Crystal record: AlVSn2 (P3m1)

This crystal was derived from AlVGe2 (P3m1; itself made from SiC by substitution) by replacing Ge by Sn.

PBE: plane-wave DFT (GPAW), gave the structure
SevenNet-0: machine-learned potential, relaxed for itself
SCAN: meta-GGA DFT (GPAW), at the PBE geometry
revPBE: plane-wave DFT (VASP), relaxed for itself

Computing times, on virtual CPUs of a shared server
Method | k-points | One run
PBE (GPAW) | 10×10×7 | 83 s on 2 CPUs
revPBE (VASP) | 10×10×7 | not given
SCAN (GPAW) | 10×10×7 | 6.5 min on 2 CPUs
SevenNet-0 | n/a | under 1 s on 1 CPU
One run is the wall time to compute the 4-atom cell from scratch, at fixed geometry with those k-points, plus any analysis of its bands, orbitals and charges, which differs between methods.

The density of states is a broadened average over interpolated bands, and can be 20% or more from the value at the Fermi level itself. The Fermi velocity is from interpolated bands, which at times puts it 10 to 20% too low.

data_AlVSn2
_symmetry_space_group_name_H-M 'P3m1'
_symmetry_Int_Tables_number 156
_cell_length_a 4.288
_cell_length_b 4.288
_cell_length_c 5.753
_cell_angle_alpha 90
_cell_angle_beta 90
_cell_angle_gamma 120
loop_
_atom_site_label
_atom_site_fract_x
_atom_site_fract_y
_atom_site_fract_z
Al1 0.3333 0.6667 0.5778
V1 0.6667 0.3333 0.8055
Sn1 0.3333 0.6667 0.0346
Sn2 0.6667 0.3333 0.3321

At 0 K, SevenNet-0 finds almost no stiffness against one strain. In PBE it is unstable against its elements.

Method | Formation energy (eV/atom) | Volume per atom (Å³) | Density of states at E_F (states/eV per atom) | Mean Fermi velocity (10⁵ m/s)
PBE | 0.317 | 22.90 | 0.59 | 2.1
SevenNet-0 | 0.295 | 23.61 | n/a | n/a
SCAN | n/a | n/a | 0.51 | 2.2
revPBE | 0.331 | 23.42 | 0.62 | 2.0

It has no band gap in PBE, and the states at the Fermi level are mainly V d.